Relaxed structures: Al4HfZrC5

Biaxial strain was applied to Al4HfZrC5 in the (11-20) plane. Positive strain is tensile. The atoms and the rest of the lattice relaxed, so that the only stress is the imposed one.

Al4HfZrC5 (R3m), -1% biaxial strain in the (11-20) plane, relaxed in PBE:
{"group": "Cm", "cell": {"a": 5.731, "b": 3.36, "c": 13.686, "beta": 98.03}, "sites": [["Al", "2a", 0.0886, 0.5, 0.766], ["Al", "2a", 0.1912, 0.5, 0.0683], ["Al", "2a", 0.309, 0, 0.932], ["Al", "2a", 0.4116, 0, 0.2344], ["C", "2a", 0.1372, 0.5, 0.9087], ["C", "2a", 0.2336, 0, 0.7006], ["C", "2a", 0.2668, 0.5, 0.3004], ["C", "2a", 0.3631, 0, 0.0918], ["C", "2a", 0.4993, 0, 0.4983], ["Hf", "2a", 0.1332, 0, 0.4014], ["Zr", "2a", 0.3664, 0.5, 0.5982]]}

Al4HfZrC5 (R3m), -2% biaxial strain in the (11-20) plane, relaxed in PBE:
{"group": "Cm", "cell": {"a": 5.673, "b": 3.379, "c": 13.548, "beta": 98.03}, "sites": [["Al", "2a", 0.089, 0.5, 0.766], ["Al", "2a", 0.1929, 0.5, 0.0685], ["Al", "2a", 0.3074, 0, 0.9319], ["Al", "2a", 0.4114, 0, 0.2343], ["C", "2a", 0.1385, 0.5, 0.9091], ["C", "2a", 0.2339, 0, 0.701], ["C", "2a", 0.2664, 0.5, 0.2999], ["C", "2a", 0.3618, 0, 0.0914], ["C", "2a", 0.4993, 0, 0.4983], ["Hf", "2a", 0.1324, 0, 0.4012], ["Zr", "2a", 0.367, 0.5, 0.5983]]}

Al4HfZrC5 (R3m), -3% biaxial strain in the (11-20) plane, relaxed in PBE:
{"group": "Cm", "cell": {"a": 5.615, "b": 3.398, "c": 13.41, "beta": 98.03}, "sites": [["Al", "2a", 0.0898, 0.5, 0.7661], ["Al", "2a", 0.1944, 0.5, 0.0687], ["Al", "2a", 0.3059, 0, 0.9317], ["Al", "2a", 0.4107, 0, 0.2343], ["C", "2a", 0.14, 0.5, 0.9094], ["C", "2a", 0.2344, 0, 0.7015], ["C", "2a", 0.266, 0.5, 0.2994], ["C", "2a", 0.3604, 0, 0.0911], ["C", "2a", 0.4992, 0, 0.4983], ["Hf", "2a", 0.1315, 0, 0.4011], ["Zr", "2a", 0.3677, 0.5, 0.5985]]}

Al4HfZrC5 (R3m), -3% biaxial strain in the (11-20) plane, other dimensions held, relaxed in PBE:
{"group": "Cm", "cell": {"a": 5.615, "b": 3.342, "c": 13.41, "beta": 98.03}, "sites": [["Al", "2a", 0.0899, 0.5, 0.7663], ["Al", "2a", 0.1928, 0.5, 0.0686], ["Al", "2a", 0.3074, 0, 0.9318], ["Al", "2a", 0.4105, 0, 0.2341], ["C", "2a", 0.1386, 0.5, 0.9093], ["C", "2a", 0.2345, 0, 0.7017], ["C", "2a", 0.2659, 0.5, 0.2992], ["C", "2a", 0.3616, 0, 0.0912], ["C", "2a", 0.4993, 0, 0.4983], ["Hf", "2a", 0.1322, 0, 0.4009], ["Zr", "2a", 0.3673, 0.5, 0.5986]]}
